Orthorhombic CrRh from first principles

The starting structure is a calculated one from the Alexandria database (agm004446222).

The DFT code relaxed the cell in PBEsol, with the DFT code's soft PAW datasets, plane waves to 420 eV, Gaussian smearing of 0.1 eV. That geometry also served for the hybrid HSE06. A copy was also relaxed with the machine-learned potential MACE-MPA-0 and r2SCAN.

Computing times, on virtual CPUs of a shared AMD EPYC server
Method | k-points | One run
PBEsol | 14×9×9 | 87 s on 1 CPU
r2SCAN | 14×9×9 | 50 s on 1 CPU
HSE06 | 11×7×7 | 54 s on 6 CPUs
MACE-MPA-0 | n/a | under 1 s on 1 CPU
PBEsol+DMFT (w2dynamics) | 14×8×8 | not given
One run is the wall time to compute the 6-atom cell from scratch, at fixed geometry with those k-points, plus any analysis of its bands, orbitals and charges, which differs between methods. DMFT's k-points and times are for primitive cells, which can have fewer atoms, and one run covers its bands and all the iterations of its loop.

The properties listed below are for a state with no moment on Cr. HSE06 tends to make a metal's bands too wide and its moments too large, so a GGA is often nearer to measurement. The density of states is a broadened average over interpolated bands, and can be 20% or more from the value at the Fermi level itself.

The crystal is orthorhombic (Amm2). Its primitive cell in fractional coordinates:
a, b, c = 2.642, 6.74, 6.74 Å; α, β, γ = 141.41°, 90°, 90°
Cr 0 0.0006 0.0006
Cr 0 0.8431 0.5437
Cr 0 0.5437 0.8431
Rh 0.5 0.4943 0.4943
Rh 0.5 0.3518 0.9931
Rh 0.5 0.9931 0.3518

Property | Method and value
Formation energy (eV/atom) | PBEsol gives −0.061, MACE-MPA-0 gives −0.054, r2SCAN gives 0.078
Volume per atom (Å³) | PBEsol gives 12.48, MACE-MPA-0 gives 13.14, r2SCAN gives 12.65
Bulk modulus (GPa) | PBEsol gives 283, MACE-MPA-0 gives 178, r2SCAN gives 277
Density of states within 0.4 eV of E_F (states/eV per atom) | PBEsol gives 0.96, HSE06 gives 0.47, r2SCAN gives 0.83
Shear modulus (GPa) | PBEsol gives 116, MACE-MPA-0 gives 87, r2SCAN gives 114
Debye temperature from elasticity (K) | PBEsol gives 483, MACE-MPA-0 gives 419, r2SCAN gives 480

It has no band gap in PBEsol, and the states at the Fermi level are mainly Cr d and Rh d. It has none in HSE06 either. Dynamical mean-field theory (PBEsol+DMFT in w2dynamics; U = 4.5 eV and J = 0.7 eV on Cr d; U = 4.5 eV and J = 0.67 eV on Rh d) describes the paramagnet at 600 K. Such results depend on U and J. The paramagnet is a Fermi liquid. It has a mass enhancement of 1.5 and no large unscreened d moment.

At 0 K, PBEsol finds no imaginary vibration at the zone centre.